Relaxed structures: Zr2TiMoN4

Biaxial strain was applied to Zr2TiMoN4 in the (100) plane. Positive strain is tensile. Indices refer to the conventional cell of the ordered crystal (P2/m). On the hexagonal axes of the simpler crystal in which Ti and Mo aren't told apart, (100) is of the type {0001}. The atoms and the rest of the lattice relaxed, so that the only stress is the imposed one.

Zr2TiMoN4 (P2/m), unstable to distortion according to a learned potential, relaxed in PBEsol (VASP):
{"group": "P2/m", "cell": {"a": 5.317, "b": 3.131, "c": 5.443, "beta": 109.8}, "sites": [["Mo", "1e", 0.5, 0.5, 0], ["N", "2m", 0.2602, 0, 0.7454], ["N", "2n", 0.2629, 0.5, 0.2624], ["Ti", "1g", 0.5, 0, 0.5], ["Zr", "1a", 0, 0, 0], ["Zr", "1f", 0, 0.5, 0.5]]}

Zr2TiMoN4 (P2/m), -1.5% biaxial strain in the (100) plane, relaxed in r2SCAN (VASP):
{"group": "P2/m", "cell": {"a": 5.4, "b": 3.113, "c": 5.423, "beta": 109.37}, "sites": [["Mo", "1e", 0.5, 0.5, 0], ["N", "2m", 0.2576, 0, 0.7428], ["N", "2n", 0.2616, 0.5, 0.264], ["Ti", "1g", 0.5, 0, 0.5], ["Zr", "1a", 0, 0, 0], ["Zr", "1f", 0, 0.5, 0.5]]}

Zr2TiMoN4 (P2/m), -1.5% biaxial strain in the (100) plane, relaxed in PBEsol (VASP):
{"group": "P2/m", "cell": {"a": 5.361, "b": 3.084, "c": 5.376, "beta": 109.29}, "sites": [["Mo", "1f", 0, 0.5, 0.5], ["N", "2m", 0.254, 0, 0.7388], ["N", "2n", 0.2627, 0.5, 0.2644], ["Ti", "1g", 0.5, 0, 0.5], ["Zr", "1a", 0, 0, 0], ["Zr", "1e", 0.5, 0.5, 0]]}

Zr2TiMoN4 (P2/m), +1.5% biaxial strain in the (100) plane, relaxed in r2SCAN (VASP):
{"group": "P2/m", "cell": {"a": 5.292, "b": 3.208, "c": 5.589, "beta": 110.4}, "sites": [["Mo", "1e", 0.5, 0.5, 0], ["N", "2m", 0.2558, 0, 0.741], ["N", "2n", 0.2582, 0.5, 0.2633], ["Ti", "1g", 0.5, 0, 0.5], ["Zr", "1a", 0, 0, 0], ["Zr", "1f", 0, 0.5, 0.5]]}

Zr2TiMoN4 (P2/m), +1.5% biaxial strain in the (100) plane, relaxed in PBEsol (VASP):
{"group": "P2/m", "cell": {"a": 5.261, "b": 3.178, "c": 5.525, "beta": 110.34}, "sites": [["Mo", "1e", 0.5, 0.5, 0], ["N", "2m", 0.2591, 0, 0.7448], ["N", "2n", 0.2612, 0.5, 0.2619], ["Ti", "1g", 0.5, 0, 0.5], ["Zr", "1a", 0, 0, 0], ["Zr", "1f", 0, 0.5, 0.5]]}

Zr2TiMoN4 (P2/m), +3% biaxial strain in the (100) plane, relaxed in r2SCAN (VASP):
{"group": "P2/m", "cell": {"a": 5.251, "b": 3.255, "c": 5.671, "beta": 110.89}, "sites": [["Mo", "1e", 0.5, 0.5, 0], ["N", "2m", 0.2558, 0, 0.7404], ["N", "2n", 0.2572, 0.5, 0.2632], ["Ti", "1g", 0.5, 0, 0.5], ["Zr", "1a", 0, 0, 0], ["Zr", "1f", 0, 0.5, 0.5]]}

Zr2TiMoN4 (P2/m), +3% biaxial strain in the (100) plane, relaxed in PBEsol (VASP):
{"group": "P2/m", "cell": {"a": 5.214, "b": 3.225, "c": 5.606, "beta": 110.86}, "sites": [["Mo", "1e", 0.5, 0.5, 0], ["N", "2m", 0.2586, 0, 0.7444], ["N", "2n", 0.2599, 0.5, 0.2615], ["Ti", "1g", 0.5, 0, 0.5], ["Zr", "1a", 0, 0, 0], ["Zr", "1f", 0, 0.5, 0.5]]}

Zr2TiMoN4 (P2/m), +3% biaxial strain in the (100) plane, other dimensions held, relaxed in r2SCAN (VASP):
{"group": "P2/m", "cell": {"a": 5.361, "b": 3.255, "c": 5.671, "beta": 110.44}, "sites": [["Mo", "1e", 0.5, 0.5, 0], ["N", "2m", 0.2544, 0, 0.7401], ["N", "2n", 0.2562, 0.5, 0.2629], ["Ti", "1g", 0.5, 0, 0.5], ["Zr", "1a", 0, 0, 0], ["Zr", "1f", 0, 0.5, 0.5]]}

Zr2TiMoN4 (P2/m), +3% biaxial strain in the (100) plane, other dimensions held, relaxed in PBEsol (VASP):
{"group": "P2/m", "cell": {"a": 5.336, "b": 3.225, "c": 5.606, "beta": 110.35}, "sites": [["Mo", "1e", 0.5, 0.5, 0], ["N", "2m", 0.2578, 0, 0.7443], ["N", "2n", 0.2594, 0.5, 0.2613], ["Ti", "1g", 0.5, 0, 0.5], ["Zr", "1a", 0, 0, 0], ["Zr", "1f", 0, 0.5, 0.5]]}
